Computed properties of K3NaAg2SbBi (P1)

This crystal was built from Na4Ag2SbBi (Amm2) by replacing 75% of the Na by K in an ordered pattern, then rearranging the K and Na atoms into a pattern of space group P1.

How was it computed?
The geometry is from HSE06 (VASP, 450 eV cutoff). Values from r2SCAN (VASP) and the machine-learned potential PET-OMat-S follow a separate relaxation.

Computing times, on virtual CPUs of a shared Intel Xeon server
Method | k-points | One run
HSE06 (VASP) | 2×2×2 | 10 min on 16 CPUs
r2SCAN (VASP) | 4×4×4 | 5 min on 12 CPUs
MS-B86bl (VASP) | 4×4×4 | 6.7 min on 8 CPUs
MN12-SX (VASP) | 2×2×2 | 12 min on 16 CPUs
PET-OMat-S | n/a | under 1 s on 1 CPU
One run is the wall time to compute the 16-atom cell from scratch, at fixed geometry with those k-points, plus any analysis of its bands, orbitals and charges, which differs between methods. Semilocal runs correct the energies, forces and stresses of HSE06 (VASP) for a coarse k-mesh, and a single run's time leaves them out.

Spin-orbit coupling is left out of the properties listed below, though the crystal holds Bi and Sb. The HSE06 k-mesh is coarse, which can put its gap about 0.05 eV off.

Where are the atoms?
The crystal is triclinic (P1). Its primitive cell in extended XYZ format, in Å:
16
Lattice="0.0222 0.0169 -8.3317 -6.2843 5.1721 4.1791 6.2472 5.1531 4.1456" pbc="T T T"
K 0.052 6.976 4.315
K -0.002 3.432 -4.128
K 0.01 8.517 0.061
K -3.208 7.03 -1.734
K -3.13 3.408 -1.603
K 3.112 3.296 -1.655
Na -0.152 1.772 0.017
Na 3.241 6.956 -1.604
Ag -4.785 5.219 1.321
Ag 1.656 5.219 1.409
Ag -1.59 5.105 1.355
Ag 4.692 5.281 1.357
Sb -3.213 5.018 3.506
Sb 3.216 5.231 3.642
Bi 6.159 5.225 -1.025
Bi 0.075 5.034 -0.864

What does the calculation predict?
Property | HSE06 | r2SCAN | PET-OMat-S
Band gap (eV) | 1.41 | 1.34 | n/a
Formation energy (eV/atom) | −0.407 | −0.436 | −0.346
Volume per atom (Å³) | 33.74 | 33.02 | 34.28
Bulk modulus (GPa) | n/a | n/a | 16

In HSE06 the gap is indirect; the valence edge is mainly Sb p and Bi p. Local-orbital LDA in the program SIESTA disagrees on the band gap, giving 0.75 eV.

What is known of its stability?
At 0 K, PET-OMat-S finds no imaginary vibration in a supercell of 32 atoms.